Relaxed structures: Al4HfZrC5

A uniaxial stress strained Al4HfZrC5 along [11-20]. Positive strain is tensile. The atoms and the rest of the lattice relaxed, so that the only stress is the imposed one.

Al4HfZrC5 (R3m), -0.75% uniaxial strain along [11-20], relaxed in PBE (VASP):
{"group": "Cm", "cell": {"a": 5.799, "b": 3.316, "c": 13.835, "beta": 98.02}, "sites": [["Al", "2a", 0.0887, 0, 0.2659], ["Al", "2a", 0.1883, 0, 0.5683], ["Al", "2a", 0.3117, 0.5, 0.4321], ["Al", "2a", 0.4114, 0.5, 0.7346], ["C", "2a", 0.1355, 0, 0.4083], ["C", "2a", 0.2334, 0.5, 0.2002], ["C", "2a", 0.267, 0, 0.8009], ["C", "2a", 0.3646, 0.5, 0.5923], ["C", "2a", 0.4994, 0.5, 0.998], ["Hf", "2a", 0.1342, 0.5, 0.9015], ["Zr", "2a", 0.3658, 0, 0.0979]]}

Al4HfZrC5 (R3m), +0.75% uniaxial strain along [11-20], relaxed in PBE (VASP):
{"group": "Cm", "cell": {"a": 5.774, "b": 3.366, "c": 13.804, "beta": 98.03}, "sites": [["Al", "2a", 0.0882, 0, 0.2653], ["Al", "2a", 0.1904, 0, 0.568], ["Al", "2a", 0.3094, 0.5, 0.4316], ["Al", "2a", 0.4115, 0.5, 0.7343], ["C", "2a", 0.0007, 0, 0.002], ["C", "2a", 0.1364, 0, 0.4078], ["C", "2a", 0.233, 0.5, 0.199], ["C", "2a", 0.2666, 0, 0.7999], ["C", "2a", 0.3633, 0.5, 0.5916], ["Hf", "2a", 0.3665, 0, 0.0984], ["Zr", "2a", 0.1338, 0.5, 0.9021]]}

Al4HfZrC5 (R3m), +1.5% uniaxial strain along [11-20], relaxed in PBE (VASP):
{"group": "Cm", "cell": {"a": 5.762, "b": 3.391, "c": 13.789, "beta": 98.04}, "sites": [["Al", "2a", 0.088, 0, 0.2652], ["Al", "2a", 0.1914, 0, 0.568], ["Al", "2a", 0.3084, 0.5, 0.4316], ["Al", "2a", 0.4117, 0.5, 0.7343], ["C", "2a", 0.0008, 0, 0.002], ["C", "2a", 0.137, 0, 0.4079], ["C", "2a", 0.233, 0.5, 0.1989], ["C", "2a", 0.2666, 0, 0.7999], ["C", "2a", 0.3627, 0.5, 0.5915], ["Hf", "2a", 0.3669, 0, 0.0984], ["Zr", "2a", 0.1337, 0.5, 0.9021]]}

Al4HfZrC5 (R3m), +1.5% uniaxial strain along [11-20], other dimensions held, relaxed in PBE (VASP):
{"group": "Cm", "cell": {"a": 5.787, "b": 3.391, "c": 13.818, "beta": 98.02}, "sites": [["Al", "2a", 0.0878, 0, 0.2652], ["Al", "2a", 0.1909, 0, 0.568], ["Al", "2a", 0.3089, 0.5, 0.4316], ["Al", "2a", 0.4119, 0.5, 0.7344], ["C", "2a", 0.0008, 0, 0.002], ["C", "2a", 0.1367, 0, 0.4079], ["C", "2a", 0.2328, 0.5, 0.1987], ["C", "2a", 0.2668, 0, 0.8001], ["C", "2a", 0.363, 0.5, 0.5916], ["Hf", "2a", 0.3666, 0, 0.0984], ["Zr", "2a", 0.1338, 0.5, 0.9022]]}
